Relaxed structures: InGa2AlO6

One point defect at a time was put into InGa2AlO6: O vacancy (next to 2 Ga); O vacancy (next to 2 Al, 1 Ga and 1 In); Ga vacancy (site 1 of 2). The perfect cell has 30 atoms. Its lattice was held, and the atoms relaxed.

InGa2AlO6 (Cm), relaxed in PBEsol (Quantum ESPRESSO):
{"group": "Cm", "cell": {"a": 12.41, "b": 3.095, "c": 5.918, "beta": 103.33}, "sites": [["Al", "2a", 0.1547, 0.5, 0.3099], ["Ga", "2a", 0.1018, 0, 0.8041], ["Ga", "2a", 0.4137, 0.5, 0.2065], ["In", "2a", 0.3446, 0, 0.6791], ["O", "2a", 0.0176, 0.5, 0.7541], ["O", "2a", 0.1572, 0, 0.1214], ["O", "2a", 0.1654, 0, 0.5443], ["O", "2a", 0.3185, 0.5, 0.4117], ["O", "2a", 0.3282, 0.5, 0.9093], ["O", "2a", 0.4982, 0, 0.2596]]}

A neutral O vacancy (next to 2 Ga) in InGa2AlO6 (Cm), 30-atom cell, relaxed in PBEsol (Quantum ESPRESSO):
29
Lattice="-1.3817 3.095 5.7545 -4.8231 1.5475 -5.773 -6.2048 -4.6425 -0.0185" pbc="T T T"
O -5.383 -0.032 -4.338
In -9.528 -1.551 -3.95
O -7.483 -1.58 -3.172
O -9.599 -0.007 -2.403
O -3.37 1.555 -2.367
Al -7.687 -3.091 -1.806
Al -7.699 0.017 -1.837
O -5.83 0.011 -1.514
O -5.828 3.082 -1.534
Ga -4.86 -1.533 -1.205
Ga -11.071 -0.014 -1.23
Ga -4.843 1.548 -1.211
O -7.936 -1.516 -0.706
O -1.75 -0.005 -0.7
O -7.959 1.518 -0.687
O -4.28 -1.508 0.524
O -10.436 -0.001 0.478
O -4.264 1.511 0.526
Ga -7.617 -1.395 1.133
Ga -1.554 -0.004 1.146
Ga -7.603 1.391 1.145
O -6.769 -3.064 1.386
In -4.923 0.004 1.839
In -4.696 3.097 1.831
O -8.86 -1.502 2.579
O -2.744 -0.004 2.605
O -4.762 1.549 3.39
Al -2.872 1.521 3.974
O -7.173 0.003 4.153

A neutral O vacancy (next to 2 Al, 1 Ga and 1 In) in InGa2AlO6 (Cm), 30-atom cell, relaxed in PBEsol (Quantum ESPRESSO):
29
Lattice="-1.3817 3.095 5.7545 -4.8231 1.5475 -5.773 -6.2048 -4.6425 -0.0185" pbc="T T T"
O -5.389 -0.052 -4.286
In -9.232 -1.545 -3.997
O -9.525 -0.006 -2.407
O -3.308 1.548 -2.382
Al -7.737 -3.245 -1.674
O -5.882 0.044 -1.567
Al -7.751 0.161 -1.647
O -5.834 3.076 -1.558
Ga -4.94 -1.534 -1.275
Ga -11.065 -0.022 -1.308
Ga -4.83 1.557 -1.237
O -7.9 -1.559 -0.793
O -8.021 1.63 -0.654
O -1.775 -0.06 -0.614
O -4.355 -1.482 0.439
O -10.452 -0.064 0.406
O -4.163 1.544 0.468
Ga -7.651 -1.575 1.119
Ga -1.443 -0.002 1.229
Ga -7.952 1.572 1.253
O -6.624 -3.101 1.397
O -6.813 0.048 1.368
In -4.753 0.023 1.803
In -4.713 3.083 1.796
O -8.882 -1.59 2.6
O -2.708 0.03 2.632
O -4.804 1.556 3.364
Al -2.896 1.536 3.981
O -7.248 -0.023 4.145

A neutral Ga vacancy (site 1 of 2) in InGa2AlO6 (Cm), 30-atom cell, spin-polarized, relaxed in PBEsol (Quantum ESPRESSO):
29
Lattice="-1.3817 3.095 5.7545 -4.8231 1.5475 -5.773 -6.2048 -4.6425 -0.0185" pbc="T T T"
O -5.388 -0.013 -4.297
In -9.54 -1.572 -3.93
O -7.49 -1.522 -3.198
O -9.617 0.016 -2.453
O -3.252 1.536 -2.429
Al -7.674 -3.09 -1.882
Al -7.757 0.041 -1.859
O -5.997 -0.11 -1.371
O -6.026 3.238 -1.339
Ga -4.858 -1.533 -1.232
Ga -11.047 -0.014 -1.247
O -7.952 -1.522 -0.755
O -1.749 -0.04 -0.692
O -8.112 1.543 -0.734
O -4.199 -1.563 0.489
O -10.37 0.002 0.459
O -3.744 1.592 0.68
Ga -7.765 -1.573 1.095
Ga -7.742 1.546 1.058
Ga -1.532 0 1.173
O -6.769 -3.099 1.422
O -6.779 -0.008 1.38
In -4.727 0.027 1.72
In -4.711 3.122 1.818
O -8.851 -1.566 2.614
O -2.689 -0.019 2.646
O -4.795 1.545 3.332
Al -2.946 1.489 3.934
O -7.212 -0.002 4.245
